Relaxed structures: Sn3Si5

In Sn3Si5, every Sn atom was replaced by C, Ge or Pb. Each began in the structure of Sn3Si5, and the atoms and the lattice relaxed within its symmetry.

Sn3Si5 (Cm), relaxed in PBEsol:
{"group": "Cm", "cell": {"a": 13.829, "b": 4.085, "c": 7.168, "beta": 99.73}, "sites": [["Si", "2a", 0.1987, 0, 0.0656], ["Si", "2a", 0.3717, 0, 0.1244], ["Si", "2a", 0.3878, 0.5, 0.6289], ["Si", "2a", 0.4254, 0.5, 0.3044], ["Si", "2a", 0.4307, 0, 0.8162], ["Sn", "2a", 0.1148, 0, 0.3511], ["Sn", "2a", 0.1211, 0.5, 0.8908], ["Sn", "2a", 0.1997, 0.5, 0.5687]]}

C3Si5 (Cm), relaxed in PBEsol:
{"group": "Cm", "cell": {"a": 10.522, "b": 3.322, "c": 7.462, "beta": 124.79}, "sites": [["C", "2a", 0.0712, 0, 0.7505], ["C", "2a", 0.1407, 0, 0.6392], ["C", "2a", 0.3137, 0, 0.7405], ["Si", "2a", 0.2142, 0, 0.0485], ["Si", "2a", 0.2261, 0.5, 0.2716], ["Si", "2a", 0.3632, 0.5, 0.6515], ["Si", "2a", 0.4387, 0, 0.0656], ["Si", "2a", 0.4823, 0.5, 0.3326]]}

Ge3Si5 (Cm), relaxed in PBEsol:
{"group": "Cm", "cell": {"a": 12.935, "b": 3.9, "c": 6.754, "beta": 100.03}, "sites": [["Ge", "2a", 0.1232, 0, 0.3697], ["Ge", "2a", 0.1244, 0.5, 0.8795], ["Ge", "2a", 0.1899, 0.5, 0.5634], ["Si", "2a", 0.1896, 0, 0.0631], ["Si", "2a", 0.3743, 0, 0.1249], ["Si", "2a", 0.378, 0.5, 0.6259], ["Si", "2a", 0.4349, 0.5, 0.3104], ["Si", "2a", 0.4359, 0, 0.8131]]}

Pb3Si5 (P1), held on the lattice of Sn3Si5, relaxed in PBEsol:
8
Lattice="0 4.0825 -0.002 -1.2314 -0.0034 7.0675 6.9126 -2.0413 0.0257" pbc="T T T"
Pb 5.875 -0.906 0.248
Pb 3.307 0.336 1.948
Si 1.08 2.336 2.074
Si 0.207 0.282 3.131
Pb 4.402 2.401 4.122
Si 0.658 0.241 5.517
Si 2.763 1.148 6.254
Si 0.669 2.312 6.826
